Computed properties of C4H8N12S6 (P21/c)

This crystal was derived from C4H8N12O6 (P21/c) by replacing O by S.

Method
rVV10: plane-wave DFT (our DFT code), gave the structure
HSE06+D3(BJ): hybrid DFT (VASP), at the rVV10 geometry
HSEsol+SOC: hybrid DFT (our DFT code), at the rVV10 geometry

Computing times, on virtual CPUs of a shared AMD EPYC server
Method | k-points | One run
rVV10 (our DFT code) | 5×4×4 | 2.2 min on 4 CPUs
r2SCAN+D3(BJ) (VASP) | 5×4×4 | not given
TASK (VASP) | 5×4×4 | not given
HSEsol+SOC (our DFT code) | 2×2×2 | 4.2 min on 12 CPUs
HSE06+D3(BJ) (VASP) | 2×2×2 | not given
One run is the wall time to compute the 60-atom cell from scratch, at fixed geometry with those k-points, plus any analysis of its bands, orbitals and charges, which differs between methods. Semilocal runs correct the energies, forces and stresses of HSEsol+SOC (our DFT code) and HSE06+D3(BJ) (VASP) for a coarse k-mesh, and a single run's time leaves them out.

An atom moved by 1.4 Å as the cell relaxed, so its bonds may not be those that it was built with. The cell's proportions changed by 34% as it relaxed. The formation energy's elemental references include diamond-cubic C and the S8 molecule. HSEsol is HSE06's screened hybrid on PBEsol in place of PBE. The HSE06+D3(BJ) k-mesh is coarse, which can put its gap about 0.1 eV off.

Structure
Monoclinic, P21/c (No. 14), with a = 9.192 Å, b = 8.887 Å, c = 11.935 Å, β = 129.8°
H 4e (0.246, 0.597, 0.1420), 4e (0.269, 0.024, 0.1527), 4e (0.185, 0.876, 0.0327), 4e (0.479, 0.295, 0.4258)
C 4e (0.550, 0.213, 0.0410), 4e (0.668, 0.314, 0.2571)
N 4e (0.615, 0.101, 0.1317), 4e (0.686, 0.164, 0.2640), 4e (0.283, 0.911, 0.1386), 4e (0.577, 0.349, 0.1129), 4e (0.529, 0.495, 0.0645), 4e (0.135, 0.186, 0.4783)
S 4e (0.098, 0.321, 0.3612), 4e (0.104, 0.001, 0.4313), 4e (0.171, 0.266, 0.1350)

Properties
Property | Method and value
Band gap (eV) | rVV10 gives 0.34, HSE06+D3(BJ) gives 1.13, HSEsol+SOC gives 1.07
Formation energy (eV/atom) | rVV10 gives 0.194
Volume per atom (Å³) | rVV10 gives 12.48
Harmonic-mean electron mass (m_e) | rVV10 gives 2.591, HSE06+D3(BJ) gives 2.412, HSEsol+SOC gives 2.283

In rVV10 the gap is direct; the valence edge is mainly S p; the conduction edge is mainly N p.

Stability
In rVV10 it is unstable against its elements.